Relaxed structures: AgZnPO4

In AgZnPO4, a fraction x of the O atoms was replaced by S. Every composition used one cell of 7 atoms with 4 of these sites, and the atoms and the lattice relaxed.

AgZnPO4 (I-4), relaxed in PBEsol (VASP):
{"group": "I-4", "cell": {"a": 5.108, "c": 7.526}, "sites": [["Ag", "2a", 0, 0, 0], ["O", "8g", 0.143, 0.2923, 0.6348], ["P", "2d", 0, 0.5, 0.75], ["Zn", "2b", 0, 0, 0.5]]}

AgZnPO4 (I-4), relaxed in WC (SIESTA):
{"group": "I-4", "cell": {"a": 5.141, "c": 7.424}, "sites": [["Ag", "2a", 0, 0, 0], ["O", "8g", 0.1461, 0.2907, 0.6348], ["P", "2d", 0, 0.5, 0.75], ["Zn", "2b", 0, 0, 0.5]]}

AgZnPSO3 (P1), relaxed in r2SCAN (GPAW):
7
Lattice="-3.1492 2.5191 4.1716 2.5053 -2.5721 3.7699 3.1176 2.5369 -4.2109" pbc="T T T"
Ag 3.062 2.506 -4.014
O 1.171 3.269 -1.031
O 2.114 1.104 0.79
P 2.766 0.043 1.685
S 1.16 -1.02 2.526
Zn -0.277 0.057 3.959
O 0.397 1.489 5.071

AgZnPSO3 (P1), relaxed in HSE06 (VASP):
7
Lattice="-3.1401 2.5525 4.1741 2.5209 -2.5843 3.7762 3.1377 2.5802 -4.197" pbc="T T T"
Ag 3.101 2.535 -4.003
O 1.177 3.282 -1.039
O 2.149 1.13 0.819
P 2.789 0.065 1.692
S 1.205 -0.99 2.542
Zn -0.282 0.075 3.987
O 0.4 1.555 5.064

AgZnPS2O2 (C2), relaxed in r2SCAN (GPAW):
{"group": "C2", "cell": {"a": 7.408, "b": 8.499, "c": 5.069, "beta": 128.42}, "sites": [["Ag", "2a", 0, 0.0299, 0], ["O", "4c", 0.1266, 0.6341, 0.8271], ["P", "2b", 0, 0.7316, 0.5], ["S", "4c", 0.2457, 0.858, 0.5203], ["Zn", "2a", 0, 0.5043, 0]]}

AgZnPS2O2 (C2), relaxed in WC (SIESTA):
{"group": "C2", "cell": {"a": 7.412, "b": 8.404, "c": 5.073, "beta": 129.38}, "sites": [["Ag", "2a", 0, 0.0299, 0], ["O", "4c", 0.1382, 0.6348, 0.8388], ["P", "2b", 0, 0.7335, 0.5], ["S", "4c", 0.2496, 0.8542, 0.5128], ["Zn", "2a", 0, 0.5086, 0]]}

AgZnPS3O (P1), relaxed in r2SCAN (GPAW):
7
Lattice="-3.1101 2.9709 4.5545 2.8639 -2.7265 4.229 2.9712 2.5872 -4.3912" pbc="T T T"
S 1.239 3.944 -1.058
Ag 5.724 -0.141 -0.151
Zn 2.787 2.663 0.063
O 2.122 1.043 1.016
P 2.808 0.094 2.025
S 1.382 -0.987 3.043
S 0.927 1.607 5.799

AgZnPS3O (P1), relaxed in HSE06 (VASP):
7
Lattice="-3.116 2.9706 4.5889 2.8837 -2.7299 4.2729 3.0106 2.6258 -4.4268" pbc="T T T"
S 1.247 3.959 -1.047
Zn 2.839 2.708 0.097
O 2.225 1.061 1.046
P 2.866 0.118 2.056
S 1.422 -0.938 3.05
Ag 2.556 2.819 4.366
S 0.964 1.627 5.881

AgZnPS4 (I-4), relaxed in HSE06 (VASP):
{"group": "I-4", "cell": {"a": 5.836, "c": 9.302}, "sites": [["Ag", "2a", 0, 0, 0], ["P", "2d", 0, 0.5, 0.75], ["S", "8g", 0.1997, 0.2731, 0.6391], ["Zn", "2b", 0, 0, 0.5]]}

AgZnPS4 (I-4), relaxed in WC (SIESTA):
{"group": "I-4", "cell": {"a": 5.677, "c": 9.334}, "sites": [["Ag", "2a", 0, 0, 0], ["P", "2d", 0, 0.5, 0.75], ["S", "8g", 0.2172, 0.261, 0.6437], ["Zn", "2b", 0, 0, 0.5]]}
